Relaxed structures: Co2NiSi6

In Co2NiSi6, one Si atom in 24 (next to 4 Co) was replaced by Zn or As. All runs used one cell of 36 atoms, in which the atoms and the lattice relaxed.

Zn substituting for Si (next to 4 Co) in Co2NiSi6 (P-3m1), 1 in 24, relaxed in PBE:
{"group": "P3m1", "cell": {"a": 7.624, "c": 9.328}, "sites": [["Co", "1a", 0, 0, 0.1796], ["Co", "1b", "1/3", "2/3", 0.8348], ["Co", "3d", 0.0009, 0.5005, 0.1675], ["Co", "3d", 0.3447, 0.1723, 0.8279], ["Ni", "1c", "2/3", "1/3", 0.4948], ["Ni", "3d", 0.1677, 0.3353, 0.5014], ["Si", "1a", 0, 0, 0.4189], ["Si", "1b", "1/3", "2/3", 0.0833], ["Si", "1b", "1/3", "2/3", 0.5896], ["Si", "1c", "2/3", "1/3", 0.24], ["Si", "1c", "2/3", "1/3", 0.7505], ["Si", "3d", 0.0002, 0.5001, 0.9181], ["Si", "3d", 0.001, 0.5005, 0.4128], ["Si", "3d", 0.1665, 0.3331, 0.7577], ["Si", "3d", 0.1671, 0.3341, 0.2452], ["Si", "3d", 0.3318, 0.1659, 0.0813], ["Si", "3d", 0.3341, 0.167, 0.5843], ["Zn", "1a", 0, 0, 0.9198]]}

As substituting for Si (next to 4 Co) in Co2NiSi6 (P-3m1), 1 in 24, relaxed in PBE:
{"group": "P3m1", "cell": {"a": 7.64, "c": 9.306}, "sites": [["As", "1a", 0, 0, 0.9173], ["Co", "1a", 0, 0, 0.1686], ["Co", "1b", "1/3", "2/3", 0.8328], ["Co", "3d", 0.0007, 0.5003, 0.1685], ["Co", "3d", 0.3351, 0.1676, 0.8317], ["Ni", "1c", "2/3", "1/3", 0.501], ["Ni", "3d", 0.1665, 0.333, 0.4988], ["Si", "1a", 0, 0, 0.4132], ["Si", "1b", "1/3", "2/3", 0.0831], ["Si", "1b", "1/3", "2/3", 0.5848], ["Si", "1c", "2/3", "1/3", 0.2458], ["Si", "1c", "2/3", "1/3", 0.7571], ["Si", "3d", 0.0003, 0.5002, 0.9179], ["Si", "3d", 0.1666, 0.3333, 0.2432], ["Si", "3d", 0.1699, 0.3397, 0.7525], ["Si", "3d", 0.3331, 0.1665, 0.5859], ["Si", "3d", 0.3404, 0.1702, 0.0862], ["Si", "3d", 0.5002, 0.0004, 0.4141]]}
